Relaxed structures: TiRhCu

One point defect at a time was put into TiRhCu: Ti vacancy; Cu-on-Ti antisite; O interstitial. The perfect cell has 27 atoms. Its lattice was held, and the atoms relaxed.

TiRhCu (I4mm), relaxed in PBEsol:
{"group": "I4mm", "cell": {"a": 3.144, "c": 8.208}, "sites": [["Cu", "2a", 0, 0, 0.6687], ["Rh", "2a", 0, 0, 0.3426], ["Ti", "2a", 0, 0, 0.0008]]}

A neutral Ti vacancy in TiRhCu (I4mm), 27-atom cell, relaxed in r2SCAN:
{"group": "I4mm", "cell": {"a": 9.477, "c": 8.268}, "sites": [["Cu", "2a", 0, 0, 0.6686], ["Cu", "8c", 0.1635, 0.1635, 0.1708], ["Cu", "8d", 0, 0.335, 0.6676], ["Rh", "2a", 0, 0, 0.3513], ["Rh", "8c", 0.1618, 0.1618, 0.8409], ["Rh", "8d", 0, 0.3347, 0.3431], ["Ti", "8c", 0.1688, 0.1688, 0.5009], ["Ti", "8d", 0, 0.3286, 0.9985]]}

A neutral Ti vacancy in TiRhCu (I4mm), 27-atom cell, relaxed in PBEsol:
{"group": "I4mm", "cell": {"a": 9.433, "c": 8.208}, "sites": [["Cu", "2a", 0, 0, 0.6668], ["Cu", "8c", 0.1634, 0.1634, 0.1711], ["Cu", "8d", 0, 0.3348, 0.6675], ["Rh", "2a", 0, 0, 0.3508], ["Rh", "8c", 0.1611, 0.1611, 0.8411], ["Rh", "8d", 0, 0.335, 0.3429], ["Ti", "8c", 0.1689, 0.1689, 0.5008], ["Ti", "8d", 0, 0.3285, 0.9991]]}

A neutral Cu-on-Ti antisite in TiRhCu (I4mm), 27-atom cell, relaxed in r2SCAN:
{"group": "I4mm", "cell": {"a": 9.477, "c": 8.268}, "sites": [["Cu", "2a", 0, 0, 0.0072], ["Cu", "2a", 0, 0, 0.6762], ["Cu", "8c", 0.1607, 0.1607, 0.1695], ["Cu", "8d", 0, 0.3382, 0.6671], ["Rh", "2a", 0, 0, 0.3548], ["Rh", "8c", 0.1683, 0.1683, 0.836], ["Rh", "8d", 0, 0.334, 0.3442], ["Ti", "8c", 0.1685, 0.1685, 0.5027], ["Ti", "8d", 0, 0.328, 0.9979]]}

A neutral Cu-on-Ti antisite in TiRhCu (I4mm), 27-atom cell, relaxed in PBEsol:
{"group": "I4mm", "cell": {"a": 9.433, "c": 8.208}, "sites": [["Cu", "2a", 0, 0, 0.0076], ["Cu", "2a", 0, 0, 0.6755], ["Cu", "8c", 0.1613, 0.1613, 0.1696], ["Cu", "8d", 0, 0.3379, 0.667], ["Rh", "2a", 0, 0, 0.3538], ["Rh", "8c", 0.1683, 0.1683, 0.8363], ["Rh", "8d", 0, 0.3343, 0.344], ["Ti", "8c", 0.1684, 0.1684, 0.5024], ["Ti", "8d", 0, 0.3279, 0.9984]]}

A neutral O interstitial in TiRhCu (I4mm), 27-atom cell, relaxed in r2SCAN:
{"group": "Imm2", "cell": {"a": 9.477, "b": 9.477, "c": 8.268}, "sites": [["Cu", "2b", 0, 0.5, 0.3375], ["Cu", "4c", 0.2006, 0, 0.8411], ["Cu", "4d", 0, 0.1632, 0.3449], ["Cu", "8e", 0.1593, 0.3208, 0.8385], ["O", "2a", 0, 0, 0.8034], ["Rh", "2b", 0, 0.5, 0.006], ["Rh", "4c", 0.1832, 0, 0.4971], ["Rh", "4d", 0, 0.1645, 0.0288], ["Rh", "8e", 0.1623, 0.3305, 0.5179], ["Ti", "2b", 0, 0.5, 0.6741], ["Ti", "4c", 0.1749, 0, 0.1824], ["Ti", "4d", 0, 0.1584, 0.6657], ["Ti", "8e", 0.1615, 0.3293, 0.1659]]}

A neutral O interstitial in TiRhCu (I4mm), 27-atom cell, relaxed in PBEsol:
{"group": "Imm2", "cell": {"a": 9.433, "b": 9.433, "c": 8.208}, "sites": [["Cu", "2b", 0, 0.5, 0.3373], ["Cu", "4c", 0.2008, 0, 0.8413], ["Cu", "4d", 0, 0.1588, 0.3453], ["Cu", "8e", 0.1579, 0.3203, 0.8385], ["O", "2a", 0, 0, 0.8032], ["Rh", "2b", 0, 0.5, 0.0075], ["Rh", "4c", 0.1871, 0, 0.4982], ["Rh", "4d", 0, 0.1621, 0.0285], ["Rh", "8e", 0.1611, 0.3297, 0.5167], ["Ti", "2b", 0, 0.5, 0.6737], ["Ti", "4c", 0.1771, 0, 0.182], ["Ti", "4d", 0, 0.1579, 0.665], ["Ti", "8e", 0.161, 0.328, 0.1668]]}
